Relaxed structures: LuInSe2

In LuInSe2, a fraction x of the Se atoms was replaced by Te. Every composition used one cell of 12 atoms with 6 of these sites, and the atoms and the lattice relaxed.

LuInSe2 (Cm), relaxed in HSE06 (VASP):
{"group": "Cm", "cell": {"a": 7.02, "b": 4.054, "c": 8.205, "beta": 106.59}, "sites": [["In", "2a", 0.331, 0.5, 0.4929], ["Lu", "2a", 0.4999, 0.5, 0.9999], ["Se", "2a", 0.0996, 0.5, 0.7992], ["Se", "2a", 0.4009, 0, 0.2025]]}

LuInSe2 (started in Cm), relaxed in PBEsol (GPAW) (doubtful: it relaxed to a cell whose proportions differ from the given one's by over 8%):
{"group": "R3m", "cell": {"a": 3.958, "c": 23.174}, "sites": [["In", "3a", 0, 0, 0.168], ["Lu", "3a", 0, 0, 0], ["Se", "3a", 0, 0, 0.4025], ["Se", "3a", 0, 0, 0.5979]]}

Lu3In3Te2Se4 (P1), relaxed in PBEsol (GPAW) (doubtful: it relaxed to a cell whose proportions differ from the given one's by over 8%):
12
Lattice="-6.0517 -3.5151 0.1472 -6.0375 3.4903 -0.0227 0.0856 2.5262 -8.0401" pbc="T T T"
Lu -3.943 2.593 -7.974
Lu -5.931 5.986 -8.041
Se -5.887 1.339 -6.465
Se -9.925 1.398 -6.335
Te -1.914 1.349 -6.129
In -7.896 0.493 -4.24
In -4.15 0.186 -3.926
In -6.223 3.283 -3.783
Te -10.055 1.113 -1.787
Se -2.011 1.056 -1.601
Se -6.045 1.12 -1.483
Lu -7.992 -0.137 0.034

Lu3In3Te2Se4 (P1), relaxed in r2SCAN (VASP):
12
Lattice="-6.1594 -3.5725 0.166 -6.1518 3.56 -0.0057 0.1049 2.5659 -8.3702" pbc="T T T"
Lu -4 2.621 -8.265
Lu -12.172 2.524 -8.166
Se -6.008 1.371 -6.801
Se -10.049 1.432 -6.694
Te -1.919 1.354 -6.474
In -8.03 0.517 -4.686
In -4.194 0.221 -3.758
In -6.398 3.326 -3.772
Te -10.259 1.143 -1.8
Se -2.052 1.049 -1.599
Se -6.13 1.163 -1.483
Lu -8.128 -0.121 -0.004

LuInTeSe (Cm), relaxed in PBEsol (GPAW):
{"group": "Cm", "cell": {"a": 7.074, "b": 12.277, "c": 8.669, "beta": 110.89}, "sites": [["In", "2a", 0.0639, 0.5, 0.4472], ["In", "4b", 0.4905, 0.3523, 0.5241], ["Lu", "2a", 0.1461, 0.5, 0.0008], ["Lu", "4b", 0.1723, 0.1666, 0.0074], ["Se", "2a", 0.2417, 0, 0.8136], ["Se", "4b", 0.0787, 0.3314, 0.188], ["Te", "2a", 0.0932, 0, 0.2285], ["Te", "4b", 0.2334, 0.3349, 0.7771]]}

LuInTeSe (Cm), relaxed in r2SCAN (VASP):
{"group": "Cm", "cell": {"a": 7.206, "b": 12.494, "c": 9.016, "beta": 110.52}, "sites": [["In", "2a", 0.0531, 0.5, 0.4186], ["In", "4b", 0.4968, 0.353, 0.5476], ["Lu", "2a", 0.1447, 0.5, 0.995], ["Lu", "4b", 0.1731, 0.1672, 0.0091], ["Se", "2a", 0.2419, 0, 0.8204], ["Se", "4b", 0.0759, 0.3341, 0.1765], ["Te", "2a", 0.0874, 0, 0.217], ["Te", "4b", 0.2379, 0.334, 0.7831]]}

Lu3In3Te5Se (Cm), relaxed in PBEsol (GPAW) (doubtful: it relaxed to a cell whose proportions differ from the given one's by over 8%):
{"group": "Cm", "cell": {"a": 7.229, "b": 12.474, "c": 8.433, "beta": 106.49}, "sites": [["In", "2a", 0.1812, 0, 0.5009], ["In", "4b", 0.1608, 0.3464, 0.5034], ["Lu", "2a", 0.4857, 0.5, 0.9933], ["Lu", "4b", 0.0047, 0.3367, 0.9952], ["Se", "2a", 0.1032, 0.5, 0.8131], ["Te", "2a", 0.3949, 0, 0.2081], ["Te", "4b", 0.095, 0.1671, 0.7789], ["Te", "4b", 0.4098, 0.331, 0.2231]]}

Lu3In3Te5Se (Cm), relaxed in r2SCAN (VASP):
{"group": "Cm", "cell": {"a": 7.4, "b": 12.791, "c": 8.588, "beta": 106.6}, "sites": [["In", "2a", 0.1748, 0, 0.4959], ["In", "4b", 0.1608, 0.3426, 0.5014], ["Lu", "2a", 0.4866, 0.5, 0.9941], ["Lu", "4b", 0.005, 0.3378, 0.9947], ["Se", "2a", 0.1072, 0.5, 0.8204], ["Te", "2a", 0.3959, 0, 0.2063], ["Te", "4b", 0.0966, 0.167, 0.7861], ["Te", "4b", 0.4081, 0.3309, 0.2178]]}

LuInTe2 (Cm), relaxed in HSE06 (VASP):
{"group": "Cm", "cell": {"a": 7.498, "b": 4.33, "c": 8.638, "beta": 106.82}, "sites": [["In", "2a", 0.1678, 0, 0.5036], ["Lu", "2a", 0, 0, 0], ["Te", "2a", 0.0968, 0.5, 0.7904], ["Te", "2a", 0.4039, 0, 0.2115]]}

LuInTe2 (Cm), relaxed in PBEsol (GPAW) (doubtful: it relaxed to a cell whose proportions differ from the given one's by over 8%):
{"group": "Cm", "cell": {"a": 7.298, "b": 4.212, "c": 8.477, "beta": 106.7}, "sites": [["In", "2a", 0.3324, 0.5, 0.4973], ["Lu", "2a", 0.5, 0.5, 0.9999], ["Te", "2a", 0.094, 0.5, 0.7822], ["Te", "2a", 0.4051, 0, 0.2151]]}

LuInTe2 (Cm), relaxed in r2SCAN (VASP):
{"group": "Cm", "cell": {"a": 7.487, "b": 4.318, "c": 8.629, "beta": 106.8}, "sites": [["In", "2a", 0.332, 0.5, 0.4959], ["Lu", "2a", 0.5, 0.5, 0], ["Te", "2a", 0.0963, 0.5, 0.7886], ["Te", "2a", 0.4032, 0, 0.21]]}
